Mg2PbSeS2 (C2/m)

This crystal was derived from Mg2PbS3 (P-3m1) by replacing 33.3% of the S by Se in an ordered pattern.

How was it computed?
The geometry is from HSE06 (420 eV cutoff) under symmetry constraints. Values from r2SCAN and the hybrid PBE0+SOC follow a separate relaxation.

Computing times, on virtual CPUs of a shared AMD EPYC server
Method | k-points | One run
HSE06 | 4×4×4 | 84 s on 2 CPUs
r2SCAN | 7×7×7 | 94 s on 2 CPUs
PBE0+SOC | 4×4×4 | 3.4 min on 12 CPUs
One run is the wall time to compute the 12-atom cell from scratch, at fixed geometry with those k-points, plus any analysis of its bands, orbitals and charges, which differs between methods. Semilocal runs correct the energies, forces and stresses of HSE06 and PBE0+SOC for a coarse k-mesh, and a single run's time leaves them out.

The formation energy's elemental references include the S8 molecule. PBE0 is a global hybrid on PBE. PBE0 typically makes a semiconductor's gap 0.5 eV too wide. The HSE06 k-mesh is coarse, which can put its gap about 0.05 eV off.

Where are the atoms?
The crystal is monoclinic (C2/m). Its primitive cell in fractional coordinates:
a, b, c = 3.887, 6.752, 10.521 Å; α, β, γ = 108.72°, 100.64°, 90°
Mg 0.8229 0.1725 0.6459
Mg 0.3269 0.6467 0.6538
Mg 0.1771 0.8275 0.3541
Mg 0.6731 0.3533 0.3462
S 0.7502 0.746 0.5005
S 0.2498 0.254 0.4995
S 0.0992 0.4324 0.1984
S 0.9008 0.5676 0.8016
Se 0.602 0.9348 0.204
Se 0.398 0.0652 0.796
Pb 0 0 0
Pb 0.5 0.5 0

What does the calculation predict?
Method | Band gap (eV) | Formation energy (eV/atom) | Volume per atom (Å³) | Harmonic-mean hole mass (m_e)
HSE06 | 1.71 | −1.154 | 21.37 | n/a
r2SCAN | 1.46 | −1.249 | 21.47 | 0.41
PBE0+SOC | 2.01 | n/a | 21.35 | n/a

In HSE06 the gap is indirect.

What is known of its stability?
At 0 K, HSE06 finds no imaginary vibration at the zone centre. Its HSE06 energy of mixing from Mg2PbS3 and Mg2PbSe3 in the P-3m1 structure is +6 meV/atom.